Relaxed structures: Co2AgCu

The amount of Mg in Co2AgCu was varied, by putting it in place of one Cu atom (next to 3 Ag and 9 Cu) in cells of 36 and 24 atoms. In each cell the atoms and the lattice relaxed.

Co2AgCu (P3m1), spin-polarized, relaxed in PBEsol:
{"group": "P3m1", "cell": {"a": 2.595, "c": 25.355}, "sites": [["Ag", "1b", "1/3", "2/3", 0.0008], ["Ag", "1b", "1/3", "2/3", 0.8215], ["Ag", "1c", "2/3", "1/3", 0.1011], ["Co", "1a", 0, 0, 0.2653], ["Co", "1a", 0, 0, 0.9111], ["Co", "1b", "1/3", "2/3", 0.1918], ["Co", "1b", "1/3", "2/3", 0.3419], ["Co", "1b", "1/3", "2/3", 0.4923], ["Co", "1c", "2/3", "1/3", 0.4183], ["Cu", "1a", 0, 0, 0.5723], ["Cu", "1b", "1/3", "2/3", 0.6521], ["Cu", "1c", "2/3", "1/3", 0.7315]]}

Mg substituting for Cu (next to 3 Ag and 9 Cu) in Co2AgCu (P3m1), 11.1% Mg, spin-polarized, relaxed in PBEsol:
{"group": "P31m", "cell": {"a": 4.514, "c": 25.448}, "sites": [["Ag", "1a", 0, 0, 0.1019], ["Ag", "2b", "1/3", "2/3", 0.1022], ["Ag", "3c", 0, 0.6648, 0.8239], ["Ag", "3c", 0, 0.6665, 0.0024], ["Co", "1a", 0, 0, 0.4174], ["Co", "2b", "1/3", "2/3", 0.4172], ["Co", "3c", 0, 0.3321, 0.9133], ["Co", "3c", 0, 0.3334, 0.2653], ["Co", "3c", 0, 0.665, 0.4908], ["Co", "3c", 0, 0.6669, 0.1922], ["Co", "3c", 0, 0.667, 0.3414], ["Cu", "2b", "1/3", "2/3", 0.7307], ["Cu", "3c", 0, 0.3309, 0.5703], ["Cu", "3c", 0, 0.6589, 0.6496], ["Mg", "1a", 0, 0, 0.7328]]}

Mg substituting for Cu (next to 3 Ag and 9 Cu) in Co2AgCu (P3m1), 11.1% Mg, spin-polarized, relaxed in r2SCAN:
{"group": "P31m", "cell": {"a": 4.555, "c": 25.755}, "sites": [["Ag", "1a", 0, 0, 0.1025], ["Ag", "2b", "1/3", "2/3", 0.1029], ["Ag", "3c", 0, 0.6647, 0.8221], ["Ag", "3c", 0, 0.6666, 0.0025], ["Co", "1a", 0, 0, 0.4184], ["Co", "2b", "1/3", "2/3", 0.4177], ["Co", "3c", 0, 0.3329, 0.9125], ["Co", "3c", 0, 0.3341, 0.2662], ["Co", "3c", 0, 0.6622, 0.4912], ["Co", "3c", 0, 0.6677, 0.3422], ["Co", "3c", 0, 0.6678, 0.1937], ["Cu", "2b", "1/3", "2/3", 0.729], ["Cu", "3c", 0, 0.3299, 0.5704], ["Cu", "3c", 0, 0.658, 0.6488], ["Mg", "1a", 0, 0, 0.731]]}

Mg substituting for Cu (next to 3 Ag and 9 Cu) in Co2AgCu (P3m1), 16.7% Mg, spin-polarized, relaxed in PBEsol:
24
Lattice="2.6165 0 0 -1.3083 2.266 0 0 0 50.8814" pbc="T T T"
Ag 0 1.511 2.49
Co 0 0 4.778
Co 1.308 0.755 6.634
Co 0 0 8.567
Co 0 1.511 10.494
Co 0 0 12.362
Cu 1.308 0.755 14.382
Cu 0 0 16.403
Mg 0 1.511 18.627
Ag 0 0 21.093
Co 1.308 0.755 23.365
Ag 0 0 25.626
Ag 0 1.511 28.151
Co 0 0 30.439
Co 1.308 0.755 32.295
Co 0 0 34.229
Co 0 1.511 36.154
Co 0 0 38.023
Cu 1.308 0.755 40.04
Cu 0 0 42.053
Cu 0 1.511 44.056
Ag 0 0 46.323
Co 1.308 0.755 48.585
Ag 0 0 50.847

Mg substituting for Cu (next to 3 Ag and 9 Cu) in Co2AgCu (P3m1), 16.7% Mg, spin-polarized, relaxed in r2SCAN:
24
Lattice="2.6426 0 0 -1.3213 2.2886 0 0 0 51.4165" pbc="T T T"
Ag 0 1.526 2.534
Co 0 0 4.865
Co 1.321 0.763 6.728
Co 0 0 8.676
Co 0 1.526 10.621
Co 0 0 12.499
Cu 1.321 0.763 14.537
Cu 0 0 16.557
Mg 0 1.526 18.78
Ag 0 0 21.268
Co 1.321 0.763 23.591
Ag 0 0 25.899
Ag 0 1.526 28.466
Co 0 0 30.797
Co 1.321 0.763 32.659
Co 0 0 34.611
Co 0 1.526 36.553
Co 0 0 38.436
Cu 1.321 0.763 40.467
Cu 0 0 42.474
Cu 0 1.526 44.471
Ag 0 0 46.76
Co 1.321 0.763 49.073
Ag 0 0 51.382
